Relaxed structures: AuCrTe2

Films of AuCrTe2 with (11-20) faces were cut to different thicknesses. Each has the bulk's composition, and bare surfaces. Indices refer to the conventional cell of the ordered crystal (R-3m). The in-plane lattice was held at the bulk's, and all atoms relaxed.

The (11-20) surface of AuCrTe2 (R-3m), 3.9 Å film, spin-polarized, relaxed in r2SCAN:
8
Lattice="8.3429 -0.0414 0 -1.9304 6.7399 0 0 0 14.9741" pbc="T T F"
Te 5.179 2.14 6.261
Te 1.233 4.559 6.261
Au -0.965 3.37 6.932
Cr 4.171 -0.021 7.44
Cr 3.206 3.349 7.534
Au 0 0 8.042
Te 2.198 1.189 8.713
Te 4.214 5.51 8.713

The (11-20) surface of AuCrTe2 (R-3m), 3.9 Å film, spin-polarized, relaxed in PBEsol:
8
Lattice="8.2788 0 0 -1.8829 6.574 0 0 0 14.9741" pbc="T T F"
Te 5.166 2.086 6.301
Te 1.23 4.488 6.301
Au -0.941 3.287 6.997
Cr 4.139 0 7.48
Cr 3.198 3.287 7.494
Au 0 0 7.977
Te 2.171 1.201 8.673
Te 4.225 5.373 8.673

The (11-20) surface of AuCrTe2 (R-3m), 5.9 Å film, spin-polarized, relaxed in r2SCAN:
12
Lattice="8.3429 -0.0414 0 -1.9304 6.7399 0 0 0 16.9482" pbc="T T F"
Te 4.957 2.536 6.465
Te 1.456 4.162 6.465
Cr 4.171 -0.021 6.712
Au -0.965 3.37 7.05
Au 0 0 8.474
Te 2.379 0.821 8.474
Cr 3.206 3.349 8.474
Te 4.034 5.877 8.474
Au -0.965 3.37 9.898
Cr 4.171 -0.021 10.236
Te 4.957 2.536 10.483
Te 1.456 4.162 10.483

The (11-20) surface of AuCrTe2 (R-3m), 5.9 Å film, spin-polarized, relaxed in PBEsol:
12
Lattice="8.2788 0 0 -1.8829 6.574 0 0 0 16.9482" pbc="T T F"
Te 4.918 2.507 6.512
Te 1.477 4.067 6.512
Cr 4.139 0 6.72
Au -0.941 3.287 7.077
Au 0 0 8.474
Te 2.383 0.795 8.474
Cr 3.198 3.287 8.474
Te 4.013 5.779 8.474
Au -0.941 3.287 9.872
Cr 4.139 0 10.228
Te 4.918 2.507 10.436
Te 1.477 4.067 10.436

The (11-20) surface of AuCrTe2 (R-3m), 7.9 Å film, spin-polarized, relaxed in r2SCAN:
16
Lattice="8.3429 -0.0414 0 -1.9304 6.7399 0 0 0 18.9223" pbc="T T F"
Te 4.978 2.527 6.428
Te 1.434 4.171 6.428
Cr 4.171 -0.021 6.732
Au -0.965 3.37 7.073
Cr 3.206 3.349 8.35
Te 2.44 0.738 8.575
Te 3.972 5.96 8.575
Au 0 0 8.871
Au -0.965 3.37 10.051
Te 4.937 2.59 10.347
Te 1.475 4.108 10.347
Cr 4.171 -0.021 10.572
Au 0 0 11.849
Cr 3.206 3.349 12.19
Te 2.399 0.801 12.494
Te 4.013 5.897 12.494

The (11-20) surface of AuCrTe2 (R-3m), 7.9 Å film, spin-polarized, relaxed in PBEsol:
16
Lattice="8.2788 0 0 -1.8829 6.574 0 0 0 18.9223" pbc="T T F"
Te 4.951 2.496 6.505
Te 1.444 4.078 6.505
Cr 4.139 0 6.773
Au -0.941 3.287 7.153
Cr 3.198 3.287 8.367
Te 2.439 0.726 8.595
Te 3.957 5.848 8.595
Au 0 0 8.908
Au -0.941 3.287 10.014
Te 4.898 2.561 10.327
Te 1.498 4.013 10.327
Cr 4.139 0 10.555
Au 0 0 11.769
Cr 3.198 3.287 12.15
Te 2.386 0.791 12.418
Te 4.01 5.783 12.418
